Relaxed structures: Sn3AsO4F3

In Sn3AsO4F3, every As atom was replaced by N or Sb. Each began in the structure of Sn3AsO4F3, and the atoms and the lattice relaxed within its symmetry.

Sn3AsO4F3 (R3), relaxed in HSE06 (VASP):
{"group": "R3", "cell": {"a": 12.373, "c": 4.794}, "sites": [["As", "3a", 0, 0, 0.782], ["F", "9b", 0.1303, 0.3965, 0.0156], ["O", "3a", 0, 0, 0.4266], ["O", "9b", 0.054, 0.1489, 0.8849], ["Sn", "9b", 0.0968, 0.5434, 0.9414]]}

Sn3AsO4F3 (R3), relaxed in PBEsol (GPAW):
{"group": "R3", "cell": {"a": 11.909, "c": 4.687}, "sites": [["As", "3a", 0, 0, 0.4038], ["F", "9b", 0.1348, 0.4031, 0.6431], ["O", "3a", 0, 0, 0.0331], ["O", "9b", 0.0788, 0.1599, 0.4994], ["Sn", "9b", 0.0911, 0.551, 0.5818]]}

Sn3AsO4F3 (R3), relaxed in r2SCAN (VASP):
{"group": "R3", "cell": {"a": 12.096, "c": 4.733}, "sites": [["As", "3a", 0, 0, 0.7804], ["F", "9b", 0.1309, 0.3995, 0.0171], ["O", "3a", 0, 0, 0.4182], ["O", "9b", 0.0612, 0.1541, 0.8807], ["Sn", "9b", 0.0923, 0.5473, 0.9474]]}

Sn3NO4F3 (R3), relaxed in HSE06 (VASP):
{"group": "R3", "cell": {"a": 11.524, "c": 5.315}, "sites": [["F", "9b", 0.1426, 0.3977, 0.9977], ["N", "3a", 0, 0, 0.8621], ["O", "3a", 0, 0, 0.3432], ["O", "9b", 0.0614, 0.9361, 0.8645], ["Sn", "9b", 0.1025, 0.8906, 0.3141]]}

Sn3NO4F3 (R3), relaxed in PBEsol (GPAW):
{"group": "R3", "cell": {"a": 11.127, "c": 5.126}, "sites": [["F", "9b", 0.1394, 0.3938, 0.0012], ["N", "3a", 0, 0, 0.8537], ["O", "3a", 0, 0, 0.3434], ["O", "9b", 0.0577, 0.9274, 0.8558], ["Sn", "9b", 0.1004, 0.8815, 0.322]]}

Sn3NO4F3 (R3), relaxed in r2SCAN (VASP):
{"group": "R3", "cell": {"a": 11.235, "c": 5.185}, "sites": [["F", "9b", 0.0596, 0.4719, 0.3396], ["N", "3a", 0, 0, 0.1405], ["O", "3a", 0, 0, 0.6531], ["O", "9b", 0.1297, 0.0646, 0.1378], ["Sn", "9b", 0.2179, 0.1153, 0.6799]]}

Sn3SbO4F3 (R3), unstable to distortion according to a learned potential, relaxed in HSE06 (VASP):
{"group": "R3", "cell": {"a": 13.5, "c": 3.927}, "sites": [["F", "9b", 0.1204, 0.4069, 0.9974], ["O", "3a", 0, 0, 0.3638], ["O", "9b", 0.0815, 0.9182, 0.8593], ["Sb", "3a", 0, 0, 0.8626], ["Sn", "9b", 0.0677, 0.528, 0.9793]]}

Sn3SbO4F3 (R3), unstable to distortion according to a learned potential, relaxed in PBEsol (GPAW):
{"group": "R3", "cell": {"a": 12.9, "c": 3.918}, "sites": [["F", "9b", 0.1241, 0.4126, 0.6425], ["O", "3a", 0, 0, 0.0098], ["O", "9b", 0.0734, 0.9027, 0.5041], ["Sb", "3a", 0, 0, 0.5094], ["Sn", "9b", 0.0593, 0.5325, 0.6357]]}

Sn3SbO4F3 (R3), unstable to distortion according to a learned potential, relaxed in r2SCAN (VASP):
{"group": "R3", "cell": {"a": 13.127, "c": 3.924}, "sites": [["F", "9b", 0.1208, 0.4094, 0.9958], ["O", "3a", 0, 0, 0.3627], ["O", "9b", 0.0798, 0.9114, 0.8574], ["Sb", "3a", 0, 0, 0.8621], ["Sn", "9b", 0.0611, 0.5304, 0.9832]]}

Sn3SbO4F3 (R3), held on the lattice of Sn3AsO4F3, relaxed in HSE06 (VASP):
{"group": "R3", "cell": {"a": 12.375, "c": 4.793}, "sites": [["F", "9b", 0.1299, 0.4042, 0.6802], ["O", "3a", 0, 0, 0.0345], ["O", "9b", 0.075, 0.1684, 0.5303], ["Sb", "3a", 0, 0, 0.4291], ["Sn", "9b", 0.0854, 0.5432, 0.5903]]}

Sn3SbO4F3 (R3), held on the lattice of Sn3AsO4F3, relaxed in PBEsol (GPAW):
{"group": "R3", "cell": {"a": 11.906, "c": 4.688}, "sites": [["F", "9b", 0.1326, 0.4095, 0.0355], ["O", "3a", 0, 0, 0.3727], ["O", "9b", 0.0773, 0.9009, 0.871], ["Sb", "3a", 0, 0, 0.7802], ["Sn", "9b", 0.0808, 0.5514, 0.954]]}

Sn3SbO4F3 (R3), held on the lattice of Sn3AsO4F3, relaxed in r2SCAN (VASP):
{"group": "R3", "cell": {"a": 12.1, "c": 4.733}, "sites": [["F", "9b", 0.1304, 0.4073, 0.033], ["O", "3a", 0, 0, 0.3792], ["O", "9b", 0.0832, 0.1738, 0.8772], ["Sb", "3a", 0, 0, 0.7815], ["Sn", "9b", 0.0808, 0.5469, 0.9477]]}
